Relaxed structures: GaAl3S6

The amount of P in GaAl3S6 was varied, by putting it in place of one S atom (site 2 of 2) in cells of 20 and 10 atoms. In each cell the atoms and the lattice relaxed.

GaAl3S6 (R3), relaxed in r2SCAN (GPAW):
{"group": "R3", "cell": {"a": 6.073, "c": 16.456}, "sites": [["Al", "3a", 0, 0, 0.1507], ["Al", "3a", 0, 0, 0.3507], ["Al", "3a", 0, 0, 0.8469], ["Ga", "3a", 0, 0, 0.6461], ["S", "9b", 0.0259, 0.6674, 0.4181], ["S", "9b", 0.0344, 0.3602, 0.9171]]}

GaAl3S6 (R3), relaxed in vdW-DF-cx (SIESTA):
{"group": "R3", "cell": {"a": 6.116, "c": 16.504}, "sites": [["Al", "3a", 0, 0, 0.1533], ["Al", "3a", 0, 0, 0.6489], ["Al", "3a", 0, 0, 0.8495], ["Ga", "3a", 0, 0, 0.3551], ["S", "9b", 0.0012, 0.6927, 0.2484], ["S", "9b", 0.0094, 0.3067, 0.7493]]}

P substituting for S (site 2 of 2) in GaAl3S6 (R3), 16.7% P, relaxed in PBE (VASP):
10
Lattice="3.1708 -5.3616 0.198 -3.0682 -5.303 0.272 0.0326 3.7993 -5.6551" pbc="T T T"
Al 0.086 -3.352 -4.986
S -2.105 -3.618 -3.957
S 1.105 -1.56 -3.939
S 1.188 -5.279 -3.8
Al 0.121 -7.058 -2.685
Al 0.061 0.067 -2.572
S 2.333 -3.331 -1.284
S -1.224 -1.554 -1.297
P -1.002 -5.328 -0.842
Ga 0.113 -3.315 -0.563

P substituting for S (site 2 of 2) in GaAl3S6 (R3), 16.7% P, relaxed in r2SCAN (GPAW):
10
Lattice="3.1611 -5.3429 0.1913 -3.0487 -5.2789 0.2538 0.0188 3.7721 -5.622" pbc="T T T"
Al 0.083 -3.34 -4.986
S -2.1 -3.61 -3.957
S 1.089 -1.573 -3.912
S 1.17 -5.259 -3.782
Al 0.12 -7.046 -2.701
Al 0.059 0.062 -2.557
S 2.324 -3.33 -1.275
S -1.217 -1.559 -1.301
P -0.992 -5.297 -0.856
Ga 0.119 -3.297 -0.557

P substituting for S (site 2 of 2) in GaAl3S6 (R3), 16.7% P, relaxed in vdW-DF-cx (SIESTA):
10
Lattice="3.174 -5.3662 0.169 -3.0814 -5.3132 0.2405 0.0343 3.7752 -5.5925" pbc="T T T"
Al 0.091 -3.397 -4.955
S -2.108 -3.629 -3.937
S 1.101 -1.551 -3.949
S 1.197 -5.289 -3.819
Al 0.108 -7.068 -2.702
Al 0.056 0.061 -2.546
S 2.33 -3.356 -1.289
S -1.23 -1.568 -1.28
P -1.019 -5.368 -0.871
Ga 0.108 -3.356 -0.567
